Computed properties of CdGeO3 (R-3c)

The starting structure is that of In2O3 (R-3c), with In replaced by equal parts of Cd and Ge in one ordered arrangement.

Method
The geometry is from PBEsol (VASP, 520 eV cutoff) under symmetry constraints. Single-point runs followed with the hybrid HSE06@PBE (GPAW). Values from the machine-learned potential MACE-MPA-0 follow a separate relaxation.

Computing times, on virtual CPUs of a shared AMD EPYC server
Method | k-points | One run
PBEsol (VASP) | 6×6×6 | not given
r2SCAN (VASP) | 6×6×6 | not given
HSE06@PBE (GPAW) | 3×3×3 | 83 s on 2 CPUs
MACE-MPA-0 | n/a | under 1 s on 1 CPU
One run is the wall time to compute the 10-atom cell from scratch, at fixed geometry with those k-points, plus any analysis of its bands, orbitals and charges, which differs between methods.

Properties
Property | Method and value
Band gap (eV) | PBEsol gives 1.08, HSE06@PBE gives 2.69
Formation energy (eV/atom) | PBEsol gives −1.464, MACE-MPA-0 gives −1.477
Volume per atom (Å³) | PBEsol gives 10.40, MACE-MPA-0 gives 10.76
Bulk modulus (GPa) | PBEsol gives 198, MACE-MPA-0 gives 177
Harmonic-mean electron mass (m_e) | PBEsol gives 0.177
Harmonic-mean hole mass (m_e) | PBEsol gives 1.91

In PBEsol the gap is direct; the valence edge is mainly O p; the conduction edge is mainly Ge s and O s.

Experiment
A sample of this composition has been made, with a cell that fits R-3 (Susaki et al., 1985).

Stability
At 0 K, PBEsol finds no imaginary vibration at the zone centre.

Structure
The crystal is trigonal (R-3c). Its primitive cell in extended XYZ format, in Å:
10
Lattice="-2.6395 1.5239 4.3105 0 -3.0478 4.3105 2.6395 1.5239 4.3105" pbc="T T T"
O 1.093 -1.155 5.604
O -1.546 -0.369 5.604
O 0.453 1.524 5.604
O 1.546 0.369 3.448
O -1.093 1.155 3.448
O -0.453 -1.524 3.448
Ge 0 0 10.992
Ge 0 0 4.526
Cd 0 0 7.759
Cd 0 0 1.293

Cd has 3 O at 2.19 Å; Ge has 6 O at 1.92 Å.